Crystal record: Y3NiAg2 (P4/mmm)

The starting structure is a calculated one from the Alexandria database (agm005775783).

We optimised the atoms and lattice with plane-wave r2SCAN in VASP, keeping the symmetry. We then ran the hybrid HSE06 (VASP) on the result. For comparison we relaxed it with PBEsol (VASP) and the machine-learned potential MACE-MPA-0.

Computing times, on virtual CPUs of a shared Intel Xeon server
Method | k-points | One run
r2SCAN (VASP) | 10×10×3 | not given
PBEsol (VASP) | 10×10×3 | not given
r2SCAN+SOC (VASP) | 10×10×3 | not given
M11-L (VASP) | 10×10×3 | not given
r2SCAN+rVV10 (VASP) | 10×10×3 | not given
HSEsol (VASP) | 10×10×4 | not given
HSE06 (VASP) | 10×10×4 | not given
MACE-MPA-0 | n/a | under 1 s on 1 CPU
PBEsol+DMFT (w2dynamics) | 10×10×4 | 6.1 min on 8 CPUs
One run is the wall time to compute the 6-atom cell from scratch, at fixed geometry with those k-points, plus any analysis of its bands, orbitals and charges, which differs between methods. HSEsol (VASP) takes its exact exchange from every second k-point along each axis. HSE06 (VASP) takes its exact exchange from every second k-point along each axis. DMFT's k-points and times are for primitive cells, which can have fewer atoms, and one run covers its bands and all the iterations of its loop.

The properties listed below are for a state with no moment on Ni. HSE06 tends to make a metal's bands too wide and its moments too large, so a GGA is often nearer to measurement. The density of states is a broadened average over interpolated bands, and can be 20% or more from the value at the Fermi level itself.

The crystal is tetragonal (P4/mmm). Its primitive cell in extended XYZ format, in Å:
6
Lattice="3.4871 0 0 0 3.4871 0 0 0 10.9508" pbc="T T T"
Ni 1.744 1.744 5.475
Y 0 0 0
Y 0 0 3.848
Y 0 0 7.103
Ag 1.744 1.744 1.899
Ag 1.744 1.744 9.052

Property | Method and value
Formation energy (eV/atom) | r2SCAN gives −0.340, PBEsol gives −0.342, MACE-MPA-0 gives −0.346
Volume per atom (Å³) | r2SCAN gives 22.19, PBEsol gives 21.40, MACE-MPA-0 gives 22.77
Bulk modulus (GPa) | r2SCAN gives 77, PBEsol gives 80, MACE-MPA-0 gives 67
Density of states at E_F (states/eV per atom) | r2SCAN gives 0.73, HSE06 gives 0.53, PBEsol gives 0.77
Shear modulus (GPa) | r2SCAN gives 31, PBEsol gives 33, MACE-MPA-0 gives 27
Debye temperature from elasticity (K) | r2SCAN gives 254, PBEsol gives 260, MACE-MPA-0 gives 238

It has no band gap in r2SCAN. It has none in HSEsol or HSE06 either. Dynamical mean-field theory (PBEsol+DMFT in w2dynamics; U = 8.5 eV and J = 0.93 eV on Ni d) describes the paramagnet at 600 K. Such results depend on U and J. The paramagnet is a Fermi liquid. It has a mass enhancement of 1.1 and no large unscreened d moment.

At 0 K, MACE-MPA-0 finds no imaginary vibration in a supercell of 24 atoms.